Relaxed structures: Cr8Rh

One point defect at a time was put into Cr8Rh: Cr vacancy (8-fold site); Cr vacancy (14-fold site); N interstitial. The perfect cell has 27 atoms. Its lattice was held, and the atoms relaxed.

Cr8Rh (I4/mmm), relaxed in PBEsol:
{"group": "I4/mmm", "cell": {"a": 8.549, "c": 2.836}, "sites": [["Cr", "8h", 0.1759, 0.1759, 0.5], ["Cr", "8i", 0, 0.3353, 0], ["Rh", "2a", 0, 0, 0]]}

A neutral Cr vacancy (8-fold site) in Cr8Rh (I4/mmm), 27-atom cell, relaxed in r2SCAN:
{"group": "Fmm2", "cell": {"a": 8.548, "b": 12.153, "c": 12.153}, "sites": [["Cr", "4a", 0, 0, 0.0075], ["Cr", "8c", 0, 0.1651, 0.5032], ["Cr", "8c", 0, 0.1679, 0.1656], ["Cr", "8c", 0, 0.1745, 0.8338], ["Cr", "8d", 0.1684, 0, 0.5071], ["Cr", "8d", 0.1708, 0, 0.1587], ["Cr", "16e", 0.1669, 0.1672, 0.0015], ["Cr", "16e", 0.1669, 0.168, 0.6656], ["Cr", "16e", 0.168, 0.1751, 0.3339], ["Rh", "4a", 0, 0, 0.3323], ["Rh", "8d", 0.1642, 0, 0.8311]]}

A neutral Cr vacancy (8-fold site) in Cr8Rh (I4/mmm), 27-atom cell, relaxed in PBEsol:
{"group": "Fmm2", "cell": {"a": 8.507, "b": 12.09, "c": 12.09}, "sites": [["Cr", "4a", 0, 0, 0.0077], ["Cr", "8c", 0, 0.1651, 0.5031], ["Cr", "8c", 0, 0.1676, 0.1657], ["Cr", "8c", 0, 0.1744, 0.8337], ["Cr", "8d", 0.1675, 0, 0.5072], ["Cr", "8d", 0.1712, 0, 0.1583], ["Cr", "16e", 0.1662, 0.1669, 0.666], ["Cr", "16e", 0.1669, 0.1675, 0.0015], ["Cr", "16e", 0.1682, 0.1751, 0.3336], ["Rh", "4a", 0, 0, 0.332], ["Rh", "8d", 0.1641, 0, 0.8311]]}

A neutral Cr vacancy (14-fold site) in Cr8Rh (I4/mmm), 27-atom cell, relaxed in r2SCAN:
{"group": "Imm2", "cell": {"a": 8.548, "b": 8.594, "c": 8.594}, "sites": [["Cr", "2b", 0, 0.5, 0.3252], ["Cr", "4c", 0.1667, 0, 0.504], ["Cr", "4c", 0.1672, 0, 0.8299], ["Cr", "4d", 0, 0.1643, 0.6677], ["Cr", "4d", 0, 0.1762, 0.3423], ["Cr", "4d", 0, 0.1795, 0.9913], ["Cr", "8e", 0.1663, 0.3249, 0.8428], ["Cr", "8e", 0.1674, 0.3241, 0.4897], ["Cr", "8e", 0.168, 0.3364, 0.1678], ["Rh", "2b", 0, 0.5, 0.667], ["Rh", "4c", 0.166, 0, 0.167]]}

A neutral Cr vacancy (14-fold site) in Cr8Rh (I4/mmm), 27-atom cell, relaxed in PBEsol:
{"group": "Imm2", "cell": {"a": 8.507, "b": 8.549, "c": 8.549}, "sites": [["Cr", "2b", 0, 0.5, 0.3266], ["Cr", "4c", 0.1669, 0, 0.5035], ["Cr", "4c", 0.1671, 0, 0.8302], ["Cr", "4d", 0, 0.1647, 0.6677], ["Cr", "4d", 0, 0.1761, 0.3425], ["Cr", "4d", 0, 0.1798, 0.9914], ["Cr", "8e", 0.166, 0.3259, 0.8432], ["Cr", "8e", 0.1676, 0.3365, 0.1676], ["Cr", "8e", 0.1676, 0.3239, 0.4895], ["Rh", "2b", 0, 0.5, 0.6666], ["Rh", "4c", 0.1659, 0, 0.1665]]}

A neutral N interstitial in Cr8Rh (I4/mmm), 27-atom cell, relaxed in r2SCAN:
28
Lattice="-4.2968 4.2968 4.2738 -4.2968 -4.2968 4.2738 4.2968 -4.2968 4.2738" pbc="T T T"
Cr -2.693 -2.729 2.813
Cr -2.808 -0.036 2.818
Cr 2.796 -2.824 2.857
Cr -4.235 1.352 4.229
Cr -1.44 -1.526 4.292
Cr -4.274 -1.438 4.283
Cr -1.501 1.472 4.266
Cr -0.313 -5.705 5.698
N 1.499 -5.713 5.698
Cr 0.019 -2.881 5.698
Cr -2.776 -2.789 5.698
Cr -5.644 -0.018 5.698
Cr -2.824 -0.008 5.698
Cr -5.279 2.796 5.698
Cr -2.839 2.831 5.698
Cr -1.429 -4.297 7.148
Cr -7.061 -1.53 7.104
Cr -1.44 -1.526 7.105
Cr -4.274 -1.438 7.114
Cr -4.235 1.352 7.168
Rh -4.211 -4.218 7.251
Cr -5.725 0 8.522
Cr -2.764 -5.827 8.567
Cr -2.693 -2.729 8.584
Cr -2.808 -0.036 8.579
Cr -1.435 -7.086 9.972
Rh -4.255 -4.305 9.972
Rh -4.211 -4.218 12.694

A neutral N interstitial in Cr8Rh (I4/mmm), 27-atom cell, relaxed in PBEsol:
28
Lattice="-4.2743 4.2743 4.2534 -4.2743 -4.2743 4.2534 4.2743 -4.2743 4.2534" pbc="T T T"
Cr 2.765 -2.814 2.838
Cr -2.67 -2.7 2.789
Cr -2.788 -0.041 2.802
Cr -2.756 2.745 2.815
Cr -4.219 1.327 4.206
Cr -1.42 -1.514 4.275
Cr 1.518 -1.53 4.274
Cr -4.253 -1.44 4.26
Cr -1.509 1.46 4.251
Cr -0.316 -5.68 5.671
N 1.499 -5.669 5.671
Cr 0.014 -2.871 5.671
Cr -5.694 -2.783 5.671
Cr -2.763 -2.774 5.671
Cr -5.622 -0.026 5.671
Cr -2.812 -0.011 5.671
Cr -5.228 2.789 5.671
Cr -2.845 2.827 5.671
Cr -1.429 -4.277 7.118
Cr -1.42 -1.514 7.067
Cr -4.253 -1.44 7.082
Cr -4.219 1.327 7.136
Rh -4.181 -4.176 7.234
Cr -5.704 -0.002 8.478
Cr -2.788 -0.041 8.541
Cr -2.67 -2.7 8.553
Rh -4.223 -4.269 9.925
Rh -4.181 -4.176 12.615
